Relaxed structures: HfTiSi4

One point defect at a time was put into HfTiSi4: Ti-on-Si antisite (site 1 of 4); Ti-on-Si antisite (site 3 of 4). The perfect cell has 30 atoms. Its lattice was held, and the atoms relaxed.

A neutral Ti-on-Si antisite (site 1 of 4) in HfTiSi4 (Amm2), 30-atom cell, relaxed in PBEsol (Quantum ESPRESSO):
30
Lattice="3.5974 -7.166 0 -3.5974 -1.7915 -6.9485 3.5974 1.7915 -6.9485" pbc="T T T"
Hf 1.78 -3.565 -12.414
Si 3.567 -7.166 -10.293
Si 1.784 -5.36 -10.332
Si -0.023 -3.584 -10.324
Si 3.597 -3.583 -10.328
Si 1.788 -1.816 -10.277
Ti 0 -5.374 -8.338
Ti 3.478 -5.284 -8.336
Ti -0.115 -1.865 -8.328
Ti 3.717 -1.882 -8.336
Ti 1.799 0 -8.327
Si 1.79 -7.132 -7.806
Si -1.79 -3.617 -7.806
Si 5.423 -3.646 -7.809
Si 1.772 -3.52 -7.809
Si 0.075 0.002 -6.41
Si 3.522 -0.002 -6.41
Si -0.002 -7.16 -6.213
Si 0.002 -3.589 -6.213
Si 3.597 -3.583 -6.237
Hf 1.817 -5.393 -5.465
Hf 5.406 -5.379 -5.486
Hf -1.799 -1.791 -5.461
Hf 1.788 -1.786 -5.486
Si 3.62 -5.373 -3.375
Si 1.813 -3.598 -3.383
Si 1.799 0 -3.398
Si 1.809 -7.142 -3.329
Si 0.03 -1.792 -3.345
Ti 3.712 -7.092 -1.379

A neutral Ti-on-Si antisite (site 3 of 4) in HfTiSi4 (Amm2), 30-atom cell, relaxed in PBEsol (Quantum ESPRESSO):
30
Lattice="3.5974 -7.166 0 -3.5974 -1.7915 -6.9485 3.5974 1.7915 -6.9485" pbc="T T T"
Hf 1.79 -3.628 -12.469
Si 3.579 -7.157 -10.352
Si -0.013 -3.59 -10.353
Si 3.616 -3.592 -10.352
Si 1.804 -5.376 -10.327
Ti 1.799 -1.791 -10.218
Ti 0 -5.381 -8.356
Ti 3.597 -5.374 -8.366
Ti -0.085 -1.801 -8.332
Ti 3.682 -1.782 -8.332
Si 1.785 -3.534 -7.936
Si 1.812 -0.049 -7.936
Si 1.78 -7.154 -7.828
Si -1.799 -3.583 -7.811
Si 5.415 -3.595 -7.828
Si 3.558 -3.586 -6.305
Si 0.039 0.003 -6.305
Si 0 -7.166 -6.235
Si 0.005 -3.59 -6.203
Si 3.592 0.007 -6.203
Hf 1.82 -5.387 -5.499
Hf 5.375 -5.362 -5.499
Hf 1.799 -1.791 -5.512
Hf -1.79 -1.747 -5.52
Si 1.794 -7.165 -3.378
Si 3.597 -5.374 -3.39
Si 1.822 -3.576 -3.398
Si 0.013 -1.784 -3.405
Si 1.775 -0.007 -3.398
Ti 3.597 -7.159 -1.408
